Crystal record: YCuTi2O6 (Pmn21)

The starting structure is that of CaTiO3 (Pnma), with Ca replaced by equal parts of Cu and Y in one ordered arrangement.

Method
The geometry is from r2SCAN (VASP, 520 eV cutoff) under symmetry constraints. Single-point runs followed with the hybrid HSE06 (VASP). Values from PBEsol (VASP) follow a separate relaxation.

Computing times, on virtual CPUs of a shared server
Method | k-points | One run
r2SCAN (VASP) | 3×4×4 | not given
r2SCAN (GPAW) | 3×4×4 | 39 min on 8 CPUs
PBEsol (VASP) | 3×4×4 | not given
rSCAN (Quantum ESPRESSO) | 3×4×4 | not given
HSE06 (VASP) | 2×2×2 | not given
One run is the wall time to compute the 20-atom cell from scratch, at fixed geometry with those k-points, plus any analysis of its bands, orbitals and charges, which differs between methods.

Structure
The crystal is orthorhombic (Pmn21). Its primitive cell in extended XYZ format, in Å:
20
Lattice="7.4596 0 0 0 5.6757 0 0 0 5.202" pbc="T T T"
O 0 1.298 0.573
O 3.73 1.58 4.686
O 0 4.095 2.085
O 3.73 4.378 3.174
O 6.013 3.233 4.267
O 2.217 5.324 1.108
O 5.243 5.324 1.108
O 1.446 3.233 4.267
O 5.947 0.352 3.709
O 2.283 2.443 1.666
O 5.176 2.443 1.666
O 1.513 0.352 3.709
Ti 1.824 1.642 5.09
Ti 5.636 1.642 5.09
Ti 1.906 4.034 2.489
Ti 5.554 4.034 2.489
Cu 0 1.01 2.512
Cu 3.73 4.665 5.113
Y 3.73 0.895 2.512
Y 0 4.781 5.113

Stability
At 0 K, the machine-learned potential SevenNet-0 finds no imaginary vibration in a supercell of 80 atoms.

Properties
Property | Method and value
Band gap (eV) | r2SCAN gives 0.77, HSE06 gives 1.95, PBEsol gives 0.72
Formation energy (eV/atom) | r2SCAN gives −3.046, PBEsol gives −2.846
Volume per atom (Å³) | r2SCAN gives 11.01, PBEsol gives 10.87
Harmonic-mean hole mass (m_e) | r2SCAN gives 4.28, PBEsol gives 3.84

In r2SCAN the gap is indirect; the valence edge is mainly Cu d; the conduction edge is mainly Ti d.